Relaxed structures: GaAl3P2As2

One point defect at a time was put into GaAl3P2As2: P-on-Al antisite (site 3 of 3); As-on-P antisite (next to 3 Al and 1 Ga). The perfect cell has 32 atoms. Its lattice was held, and the atoms relaxed.

A neutral P-on-Al antisite (site 3 of 3) in GaAl3P2As2 (Pm), 32-atom cell, relaxed in PBE (VASP):
32
Lattice="-5.6086 7.9509 0 -5.6086 -7.9509 0 5.605 0 7.9551" pbc="T T T"
As -4.228 -3.972 1.945
Al -8.353 -1.985 1.927
Al -2.744 -1.99 1.927
As -9.836 -0.004 1.945
P -8.334 1.988 1.915
Al -2.765 1.988 1.939
As -4.215 -0.009 1.964
As -4.215 3.984 1.964
Al 0.053 -3.967 4.049
As -1.402 -1.982 4.004
Al -5.556 -0.008 4.049
Al 0.045 0.017 4.042
As -1.418 1.988 4.003
Al 0.045 3.959 4.042
As -1.402 5.958 4.004
As -1.348 -5.963 4.132
P 1.414 -3.963 5.997
Al -2.851 -1.993 6.019
Al 2.758 -1.983 6.019
P -4.195 -0.012 5.997
P 1.406 0.002 5.997
Al -2.876 1.988 5.995
P 1.406 3.974 5.997
Al 2.75 1.988 6.053
Ga -0.063 -7.942 7.877
Ga -0.063 -3.985 7.877
P -1.413 -1.991 7.916
Ga -0.058 -0.004 7.898
P -1.415 1.988 7.853
P 4.187 1.988 7.943
Ga -0.058 3.98 7.898
P -1.413 5.966 7.916

A neutral As-on-P antisite (next to 3 Al and 1 Ga) in GaAl3P2As2 (Pm), 32-atom cell, relaxed in PBE (VASP):
32
Lattice="-5.6086 7.9509 0 -5.6086 -7.9509 0 5.605 0 7.9551" pbc="T T T"
Al -8.369 -1.993 1.934
Al -2.76 -1.992 1.928
As -9.813 0 1.947
Al -8.369 1.993 1.934
Al -2.76 1.992 1.928
As -4.205 -3.975 1.965
As -4.204 0 1.977
As -4.205 3.975 1.965
As -1.396 -5.956 4
Al -5.557 -3.978 4.031
As -1.42 -1.998 4.002
Al -5.562 0 4.041
Al 0.005 0 3.979
As -1.42 1.998 4.002
Al -5.557 3.978 4.031
As -1.396 5.956 4
P 1.403 -3.993 5.997
Al -2.857 -1.979 6.022
Al 2.791 -2.045 6.02
P -4.204 0 5.995
As 1.41 0 5.991
Al -2.857 1.979 6.022
Al 2.791 2.045 6.02
P 1.403 3.993 5.997
P -1.401 -5.955 7.929
Ga -0.045 -3.972 7.908
P -1.424 -1.995 7.929
Ga -0.085 0 7.948
Ga 5.56 0 7.892
P -1.424 1.995 7.929
Ga -0.045 3.972 7.908
P -1.401 5.955 7.929
